Computed properties of Hg8SeTe7 (R3m)

This crystal was built from Cd8SeTe7 (R3m; itself made from CdTe by substitution) by replacing Cd by Hg.

Method
r2SCAN: meta-GGA DFT (VASP), gave the structure
PBEsol: plane-wave DFT (VASP), relaxed for itself
MACE-MPA-0: machine-learned potential, relaxed for itself

Computing times, on virtual CPUs of a shared Intel Xeon server
Method | k-points | One run
r2SCAN (VASP) | 7×7×7 | 9.3 min on 16 CPUs
PBEsol (VASP) | 7×7×7 | 4.4 min on 8 CPUs
MGGAC (VASP) | 7×7×7 | 3.6 min on 12 CPUs
HSE06 (VASP) | 4×4×4 | 71 min on 16 CPUs
MACE-MPA-0 | n/a | under 1 s on 1 CPU
One run is the wall time to compute the 16-atom cell from scratch, at fixed geometry with those k-points, plus any analysis of its bands, orbitals and charges, which differs between methods. Semilocal runs correct the energies, forces and stresses of HSE06 (VASP) for a coarse k-mesh, and a single run's time leaves them out.

Properties
Property | Method and value
Formation energy (eV/atom) | r2SCAN gives −0.194, PBEsol gives −0.146, MACE-MPA-0 gives −0.190
Volume per atom (Å³) | r2SCAN gives 34.82, PBEsol gives 33.89, MACE-MPA-0 gives 36.33
Bulk modulus (GPa) | MACE-MPA-0 gives 38

It has no band gap in r2SCAN. It has none in HSE06 either.

Stability
At 0 K, MACE-MPA-0 finds no imaginary vibration in a supercell of 64 atoms.

Structure
The crystal is trigonal (R3m). Its primitive cell in POSCAR format:
Hg8SeTe7
1.0
2.3103 4.0016 0
-2.3103 4.0016 0
0 -2.6678 30.1323
Se Hg Te
1 8 7
Direct
0.7815 0.7815 0.3445
0.0009 0.0009 0.0027
0.3765 0.3765 0.1294
0.7518 0.7518 0.2553
0.123 0.123 0.369
0.4986 0.4986 0.4959
0.8742 0.8742 0.6226
0.2498 0.2498 0.7493
0.6253 0.6253 0.876
0.0323 0.0323 0.0969
0.4078 0.4078 0.2235
0.1546 0.1546 0.4638
0.5301 0.5301 0.5903
0.9056 0.9056 0.7169
0.2812 0.2812 0.8436
0.6567 0.6567 0.9703